CdGeBr6 (R3)

CdGeBr6 was built from CdSnBr6 (R3; itself made from TiCl3 by substitution) by replacing Sn by Ge.

PBE+D3(BJ): plane-wave DFT (VASP), gave the structure
PBE0@PBE: hybrid DFT (GPAW), at the PBE+D3(BJ) geometry
PET-OMAD-S+D3(BJ): machine-learned potential, relaxed for itself

Computing times, on virtual CPUs of a shared server
Method | k-points | One run
PBE+D3(BJ) (VASP) | 5×5×5 | not given
r2SCAN+rVV10 (VASP) | 5×5×5 | not given
PBE0@PBE (GPAW) | 3×3×3 | 1.9 min on 2 CPUs
PET-OMAD-S+D3(BJ) | n/a | under 1 s on 1 CPU
One run is the wall time to compute the 8-atom cell from scratch, at fixed geometry with those k-points, plus any analysis of its bands, orbitals and charges, which differs between methods.

The PBE0@PBE k-mesh misses a band edge, which was reached by a step of 0.11 eV along the PBE+D3(BJ) bands. The formation energy's elemental references include the Br2 molecule.

The crystal is trigonal (R3). Its primitive cell in JSON:
{"lattice_angstrom": [[3.3425, 1.9298, 6.1086], [-3.3425, 1.9298, 6.1086], [0.0, -3.8596, 6.1086]], "species": ["Br", "Br", "Br", "Br", "Br", "Br", "Cd", "Ge"], "fractional": [[0.561, 0.2422, 0.9539], [0.9539, 0.561, 0.2422], [0.7158, 0.1081, 0.4216], [0.1081, 0.4216, 0.7158], [0.4216, 0.7158, 0.1081], [0.2422, 0.9539, 0.561], [0.6631, 0.6631, 0.6631], [0.3343, 0.3343, 0.3343]]}

At 0 K, PBE+D3(BJ) finds no imaginary vibration at the zone centre.

Band gap (eV): PBE+D3(BJ) gives 1.29, PBE0@PBE gives 3.02
Formation energy (eV/atom): PBE+D3(BJ) gives −0.819, PET-OMAD-S+D3(BJ) gives −0.857
Volume per atom (Å³): PBE+D3(BJ) gives 29.55, PET-OMAD-S+D3(BJ) gives 26.98
Mean static permittivity: PBE+D3(BJ) gives 8.5

In PBE+D3(BJ) the gap is indirect; the valence edge is mainly Br p; the conduction edge is mainly Br p and Ge s.